Relaxed structures: HgZnSSe

In HgZnSSe, every Zn atom was replaced by Cd or Pb. Each began in the structure of HgZnSSe, and the atoms and the lattice relaxed within its symmetry.

HgCdSSe (Pmm2), relaxed in PBEsol:
{"group": "Pmm2", "cell": {"a": 4.228, "b": 4.233, "c": 5.969}, "sites": [["Cd", "1b", 0, 0.5, 0.7626], ["Hg", "1c", 0.5, 0, 0.2373], ["S", "1d", 0.5, 0.5, 0.9971], ["Se", "1a", 0, 0, 0.503]]}

HgPbSSe (Pmm2), unstable to distortion according to a learned potential, relaxed in PBEsol:
{"group": "Pmm2", "cell": {"a": 4.355, "b": 4.552, "c": 6.378}, "sites": [["Hg", "1b", 0, 0.5, 0.7599], ["Pb", "1c", 0.5, 0, 0.2335], ["S", "1d", 0.5, 0.5, 0.9695], ["Se", "1a", 0, 0, 0.5371]]}

HgCdSSe (Pmm2), held on the lattice of HgZnSSe, relaxed in PBEsol:
{"group": "Pmm2", "cell": {"a": 4.011, "b": 4.067, "c": 5.807}, "sites": [["Cd", "1b", 0, 0.5, 0.7615], ["Hg", "1c", 0.5, 0, 0.2343], ["S", "1d", 0.5, 0.5, 0.9989], ["Se", "1a", 0, 0, 0.5053]]}
